Computed properties of GeSc2Se2Te2 (P1)

This crystal was derived from GeSb2Se2Te2 (Imm2; itself made from GeSb2Te4 by substitution) by replacing Sb by Sc, then rearranging the Ge and Sc atoms into a pattern of space group P1.

How was it computed?
Our DFT code relaxed the cell in PBEsol, with our DFT code's soft PAW datasets, plane waves to 420 eV, Gaussian smearing of 0.02 eV. That geometry also served for the hybrid HSE06 (VASP). A copy was also relaxed with the machine-learned potential PET-OMat-S.

Computing times, on virtual CPUs of a shared Intel Xeon (Granite Rapids) server
Method | k-points | One run
PBEsol (our DFT code) | 4×4×3 | 3.1 min on 2 CPUs
HSE06 (VASP) | 2×2×2 | not given
PET-OMat-S | n/a | under 1 s on 1 CPU
One run is the wall time to compute the 14-atom cell from scratch, at fixed geometry with those k-points, plus any analysis of its bands, orbitals and charges, which differs between methods.

Spin-orbit coupling is left out of the properties listed below, though the crystal holds Te.

Where are the atoms?
Triclinic, P1 (No. 1), with a = 6.779 Å, b = 6.857 Å, c = 8.035 Å, α = 90.7°, β = 90.5°, γ = 108.2°
Sc (0.989, 0.013, 0.001), (0.485, 0.514, 0.503), (0.009, 0.990, 0.502), (0.495, 0.007, 0.749)
Se (0.753, 0.753, 0.255), (0.251, 0.245, 0.747), (0.753, 0.241, 0.991), (0.254, 0.756, 0.506)
Ge (0.505, 0.497, 0.007), (0.985, 0.498, 0.238)
Te (0.260, 0.239, 0.253), (0.758, 0.740, 0.751), (0.248, 0.755, 0.998), (0.754, 0.253, 0.500)

What is known of its stability?
At 0 K, PET-OMat-S finds no imaginary vibration in a supercell of 56 atoms. In PBEsol another ordering, of space group Imm2, lies 31 meV/atom lower.

What does the calculation predict?
Method | Band gap (eV) | Formation energy (eV/atom) | Volume per atom (Å³) | Bulk modulus (GPa)
PBEsol | 0.00 | −0.959 | 25.33 | n/a
HSE06 | 0.39 | n/a | n/a | n/a
PET-OMat-S | n/a | −0.952 | 27.07 | 25

It has no band gap in PBEsol.